Relaxed structures: C

In pure C, one C atom in 54 was replaced by N or Si. All runs used one cell of 54 atoms, in which the atoms and the lattice relaxed.

N substituting for C in C (Fd-3m), 1 in 54, relaxed in PBEsol (Quantum ESPRESSO):
{"group": "F-43m", "cell": {"a": 10.672}, "sites": [["C", "4d", 0.25, 0.25, 0.75], ["C", "16e", 0.0832, 0.0832, 0.4168], ["C", "16e", 0.0855, 0.0855, 0.0855], ["C", "16e", 0.1666, 0.1666, 0.3334], ["C", "16e", 0.1667, 0.1667, 0.6667], ["C", "24f", 0, 0, 0.3334], ["C", "24g", 0.0836, 0.25, 0.25], ["C", "48h", 0.0003, 0.1664, 0.8336], ["C", "48h", 0.0833, 0.0833, 0.7501], ["N", "4a", 0, 0, 0]]}
